Ru2PtAg (R3m)

Ru2PtAg was modelled from Ru2PtNi (R3m; itself made from Ni by substitution) by replacing Ni by Ag.

How was it computed?
We optimised the atoms and lattice with plane-wave PBEsol in VASP, keeping the symmetry. For comparison we relaxed it with the machine-learned potential MACE-MPA-0.

Computing times, on virtual CPUs of a shared server
Method | k-points | One run
PBEsol (VASP) | 15×15×15 | 3.8 min on 1 CPU
MACE-MPA-0 | n/a | under 1 s on 1 CPU
One run is the wall time to compute the 4-atom cell from scratch, at fixed geometry with those k-points, plus any analysis of its bands, orbitals and charges, which differs between methods.

The plasma energy is the unscreened one, from the bands' slopes on the Fermi surface, which was sampled on a fine grid of its own, and not on the k-mesh. It is not the plasmon's energy, which is shifted by transitions between bands. Among metals that have been measured, Drude fits to optical data mostly come within 10% of such values for simple and noble metals. They are up to about 40% lower for transition metals and their compounds, and lower still for strongly correlated ones. The mean over directions is a root mean square, and can be far from the value in any one direction: here the values in the basal plane and along c differ by a factor of up to 1.7. Spin-orbit coupling can matter with Pt: in tests on metals with 5d elements, it lowered the plasma energy by 5% typically and 17% at most. The product ρλ of resistivity and mean free path follows from the Fermi surface alone, which was sampled on a fine grid of its own, and not on the k-mesh. It assumes one mean free path λ for all electrons, and gives neither ρ nor λ by itself. The smaller it is, the less resistivity a thin film's or wire's surfaces add. As a guide to real films it is rough: among metals that have been measured, fits to resistivity against thickness match it for some, and are larger for most, at times tenfold. The mean over directions is a harmonic one, and can be far from the value in any one direction: here the values in the basal plane and along c differ by a factor of up to 3.2. Spin-orbit coupling can matter with Pt: in tests on W and Pt, it raised ρλ by 10 to 25%.

What does the calculation predict?
Method | Formation energy (eV/atom) | Volume per atom (Å³) | Drude plasma energy (mean over directions), in eV | Resistivity times mean free path, ρλ (mean over directions), in 10⁻¹⁶ Ω m²
PBEsol | 0.112 | 14.55 | 6.68 | 6.63
MACE-MPA-0 | 0.117 | 15.20 | n/a | n/a

It has no band gap in PBEsol, and the states at the Fermi level are mainly Ru d and Pt d.

What is known of its stability?
At 0 K, MACE-MPA-0 finds no imaginary vibration in a supercell of 64 atoms. In PBEsol it is unstable against its elements.

Where are the atoms?
The crystal is trigonal (R3m). Its primitive cell in extended XYZ format, in Å:
4
Lattice="1.3599 2.3554 0 -1.3599 2.3554 0 0 -1.5703 9.0869" pbc="T T T"
Ag 0 0 0.039
Ru 0 1.57 4.432
Ru 0 3.141 2.439
Pt 0 0 6.719